Relaxed structures: Cu5Si

One point defect at a time was put into Cu5Si: Si vacancy; Cu vacancy (next to 9 Cu and 3 Si); Cu vacancy (next to 10 Cu and 2 Si). The perfect cell has 36 atoms. Its lattice was held, and the atoms relaxed.

Cu5Si (P-62m), relaxed in r2SCAN+D4:
{"group": "P-62m", "cell": {"a": 4.383, "c": 4.096}, "sites": [["Cu", "2c", "1/3", "2/3", 0], ["Cu", "3g", 0, 0.6732, 0.5], ["Si", "1a", 0, 0, 0]]}

A neutral Si vacancy in Cu5Si (P-62m), 36-atom cell, relaxed in r2SCAN:
{"group": "P-6m2", "cell": {"a": 7.628, "c": 8.226}, "sites": [["Cu", "6l", 0.3301, 0.0004, 0], ["Cu", "6m", 0.0006, 0.3346, 0.5], ["Cu", "6n", 0.2176, 0.1088, 0.2496], ["Cu", "6n", 0.2234, 0.4468, 0.2472], ["Cu", "6n", 0.5575, 0.1151, 0.2477], ["Si", "1b", 0, 0, 0.5], ["Si", "1c", "1/3", "2/3", 0], ["Si", "1d", "1/3", "2/3", 0.5], ["Si", "1e", "2/3", "1/3", 0], ["Si", "1f", "2/3", "1/3", 0.5]]}

A neutral Si vacancy in Cu5Si (P-62m), 36-atom cell, relaxed in PBEsol:
{"group": "P-6m2", "cell": {"a": 7.611, "c": 8.191}, "sites": [["Cu", "6l", 0.3299, 0.0003, 0], ["Cu", "6m", 0.0004, 0.3344, 0.5], ["Cu", "6n", 0.218, 0.109, 0.2493], ["Cu", "6n", 0.2232, 0.4464, 0.2476], ["Cu", "6n", 0.5573, 0.1145, 0.2478], ["Si", "1b", 0, 0, 0.5], ["Si", "1c", "1/3", "2/3", 0], ["Si", "1d", "1/3", "2/3", 0.5], ["Si", "1e", "2/3", "1/3", 0], ["Si", "1f", "2/3", "1/3", 0.5]]}

A neutral Si vacancy in Cu5Si (P-62m), 36-atom cell, relaxed in r2SCAN+D4:
{"group": "P-6m2", "cell": {"a": 7.592, "c": 8.191}, "sites": [["Cu", "6l", 0.0004, 0.3298, 0], ["Cu", "6m", 0.3345, 0.0005, 0.5], ["Cu", "6n", 0.1088, 0.2175, 0.2492], ["Cu", "6n", 0.1149, 0.5575, 0.2477], ["Cu", "6n", 0.4467, 0.2234, 0.2474], ["Si", "1b", 0, 0, 0.5], ["Si", "1c", "1/3", "2/3", 0], ["Si", "1d", "1/3", "2/3", 0.5], ["Si", "1e", "2/3", "1/3", 0], ["Si", "1f", "2/3", "1/3", 0.5]]}

A neutral Cu vacancy (next to 9 Cu and 3 Si) in Cu5Si (P-62m), 36-atom cell, relaxed in r2SCAN:
{"group": "P-6", "cell": {"a": 7.628, "c": 8.226}, "sites": [["Cu", "1b", 0, 0, 0.5], ["Cu", "1c", "1/3", "2/3", 0], ["Cu", "1d", "1/3", "2/3", 0.5], ["Cu", "1e", "2/3", "1/3", 0], ["Cu", "1f", "2/3", "1/3", 0.5], ["Cu", "3j", 0.3286, 0.3285, 0], ["Cu", "3k", 0.333, 0.332, 0.5], ["Cu", "6l", 0.2174, 0.4412, 0.2493], ["Cu", "6l", 0.2223, 0.1071, 0.2461], ["Cu", "6l", 0.5518, 0.1087, 0.2489], ["Si", "3j", 0.0005, 0.3303, 0], ["Si", "3k", 0.0001, 0.3336, 0.5]]}

A neutral Cu vacancy (next to 9 Cu and 3 Si) in Cu5Si (P-62m), 36-atom cell, relaxed in PBEsol:
{"group": "P-6", "cell": {"a": 7.611, "c": 8.191}, "sites": [["Cu", "1a", 0, 0, 0], ["Cu", "1b", 0, 0, 0.5], ["Cu", "1c", "1/3", "2/3", 0], ["Cu", "1d", "1/3", "2/3", 0.5], ["Cu", "1f", "2/3", "1/3", 0.5], ["Cu", "3j", 0.338, 0.3333, 0], ["Cu", "3k", 0.3347, 0.3343, 0.5], ["Cu", "6l", 0.219, 0.4423, 0.2488], ["Cu", "6l", 0.2252, 0.1098, 0.2493], ["Cu", "6l", 0.5522, 0.1116, 0.246], ["Si", "3j", 0.3372, 0.0043, 0], ["Si", "3k", 0.0002, 0.3334, 0.5]]}

A neutral Cu vacancy (next to 9 Cu and 3 Si) in Cu5Si (P-62m), 36-atom cell, relaxed in r2SCAN+D4:
{"group": "P-6", "cell": {"a": 7.592, "c": 8.191}, "sites": [["Cu", "1b", 0, 0, 0.5], ["Cu", "1c", "1/3", "2/3", 0], ["Cu", "1d", "1/3", "2/3", 0.5], ["Cu", "1e", "2/3", "1/3", 0], ["Cu", "1f", "2/3", "1/3", 0.5], ["Cu", "3j", 0, 0.3282, 0], ["Cu", "3k", 0.001, 0.3329, 0.5], ["Cu", "6l", 0.107, 0.8851, 0.2459], ["Cu", "6l", 0.1088, 0.5568, 0.2489], ["Cu", "6l", 0.4413, 0.2237, 0.2494], ["Si", "3j", 0.3302, 0.3296, 0], ["Si", "3k", 0, 0.6664, 0.5]]}

A neutral Cu vacancy (next to 10 Cu and 2 Si) in Cu5Si (P-62m), 36-atom cell, relaxed in r2SCAN:
{"group": "Amm2", "cell": {"a": 8.226, "b": 7.628, "c": 13.212}, "sites": [["Cu", "2a", 0, 0, 0.1081], ["Cu", "2a", 0, 0, 0.4402], ["Cu", "2a", 0, 0, 0.774], ["Cu", "2b", 0.5, 0, 0.4441], ["Cu", "2b", 0.5, 0, 0.7783], ["Cu", "4d", 0, 0.1627, 0.9439], ["Cu", "4d", 0, 0.1631, 0.6105], ["Cu", "4d", 0, 0.1636, 0.2774], ["Cu", "4e", 0.5, 0.1593, 0.9539], ["Cu", "4e", 0.5, 0.1636, 0.2808], ["Cu", "4e", 0.5, 0.1637, 0.6143], ["Cu", "8f", 0.2508, 0.1671, 0.4996], ["Cu", "8f", 0.251, 0.1673, 0.8326], ["Cu", "8f", 0.2536, 0.1645, 0.1648], ["Si", "4c", 0.25, 0, 0.0005], ["Si", "4c", 0.2507, 0, 0.6665], ["Si", "4c", 0.2518, 0, 0.3312]]}

A neutral Cu vacancy (next to 10 Cu and 2 Si) in Cu5Si (P-62m), 36-atom cell, relaxed in PBEsol:
{"group": "Amm2", "cell": {"a": 8.191, "b": 7.611, "c": 13.183}, "sites": [["Cu", "2a", 0, 0, 0.4442], ["Cu", "2a", 0, 0, 0.7783], ["Cu", "2b", 0.5, 0, 0.1086], ["Cu", "2b", 0.5, 0, 0.4408], ["Cu", "2b", 0.5, 0, 0.7745], ["Cu", "4d", 0, 0.16, 0.953], ["Cu", "4d", 0, 0.1637, 0.2802], ["Cu", "4d", 0, 0.1644, 0.6139], ["Cu", "4e", 0.5, 0.1631, 0.9439], ["Cu", "4e", 0.5, 0.1637, 0.6107], ["Cu", "4e", 0.5, 0.164, 0.2774], ["Cu", "8f", 0.2461, 0.1642, 0.1649], ["Cu", "8f", 0.249, 0.1672, 0.8326], ["Cu", "8f", 0.2493, 0.1671, 0.4997], ["Si", "4c", 0.2483, 0, 0.3313], ["Si", "4c", 0.2492, 0, 0.6665], ["Si", "4c", 0.2493, 0, 0.0009]]}

A neutral Cu vacancy (next to 10 Cu and 2 Si) in Cu5Si (P-62m), 36-atom cell, relaxed in r2SCAN+D4:
{"group": "Amm2", "cell": {"a": 8.191, "b": 7.592, "c": 13.15}, "sites": [["Cu", "2a", 0, 0, 0.2259], ["Cu", "2a", 0, 0, 0.5597], ["Cu", "2a", 0, 0, 0.8918], ["Cu", "2b", 0.5, 0, 0.2216], ["Cu", "2b", 0.5, 0, 0.5559], ["Cu", "4d", 0, 0.1629, 0.0562], ["Cu", "4d", 0, 0.1633, 0.3895], ["Cu", "4d", 0, 0.1637, 0.7227], ["Cu", "4e", 0.5, 0.1594, 0.0461], ["Cu", "4e", 0.5, 0.1635, 0.7195], ["Cu", "4e", 0.5, 0.164, 0.3857], ["Cu", "8f", 0.2507, 0.167, 0.5003], ["Cu", "8f", 0.251, 0.1673, 0.1674], ["Cu", "8f", 0.2539, 0.1643, 0.8352], ["Si", "4c", 0.2502, 0, 0.9994], ["Si", "4c", 0.2507, 0, 0.3335], ["Si", "4c", 0.2517, 0, 0.6688]]}
